Cubic RbKTe from first principles

RbKTe was modelled from K2Te (Fm-3m) by replacing 50% of the K by Rb in an ordered pattern.

We optimised the atoms and lattice with plane-wave PBEsol in VASP, keeping the symmetry. We then ran G0W0@PBE (ABINIT) on the result. For comparison we relaxed it with the machine-learned potential PET-OMAD-S.

Computing times, on virtual CPUs of a shared server
Method | k-points | One run
PBEsol (VASP) | 6×6×6 | not given
rSCAN (GPAW) | 6×6×6 | 51 s on 2 CPUs
HSE06@PBE (GPAW) | 4×4×4 | 42 s on 2 CPUs
G0W0@PBE (ABINIT) | 3×3×3 | not given
PET-OMAD-S | n/a | under 1 s on 1 CPU
One run is the wall time to compute the 3-atom cell from scratch, at fixed geometry with those k-points, plus any analysis of its bands, orbitals and charges, which differs between methods.

The G0W0@PBE gap is rough, as its k-mesh is coarse. Spin-orbit coupling is left out of the properties listed below, though the crystal holds Te. The thermal expansion is from quasi-harmonic theory to first order, for the perfect crystal. Against 85 measured crystals, PBEsol's mean coefficient was typically 8% off in insulators and 12% in metals, mostly too low, and one time in ten a quarter off or more. The phonons were computed in supercells, with k-meshes of their own. The learned potential's expansion is only a rough guide: typically 10% off PBEsol's, and at times a third or more.

The crystal is cubic (F-43m). Its primitive cell in JSON:
{"lattice_angstrom": [[0.0, 4.1402, 4.1402], [4.1402, 0.0, 4.1402], [4.1402, 4.1402, 0.0]], "species": ["Rb", "K", "Te"], "fractional": [[0.75, 0.75, 0.75], [0.25, 0.25, 0.25], [0.0, 0.0, 0.0]]}

Method | Band gap (eV) | Formation energy (eV/atom) | Volume per atom (Å³) | Mean linear thermal expansion coefficient at 300 K (10⁻⁶/K)
PBEsol | 2.01 | −0.985 | 47.31 | 28.2
G0W0@PBE | 3.60 | n/a | n/a | n/a
PET-OMAD-S | n/a | −0.986 | 47.24 | 28.6

In PBEsol the gap is indirect; the valence edge is mainly Te p; the conduction edge is mainly Te s, K s and Rb s.

At 0 K, PBEsol finds no imaginary vibration at the zone centre. Its PBEsol energy of mixing from K2Te and Rb2Te in the Fm-3m structure is +7 meV/atom.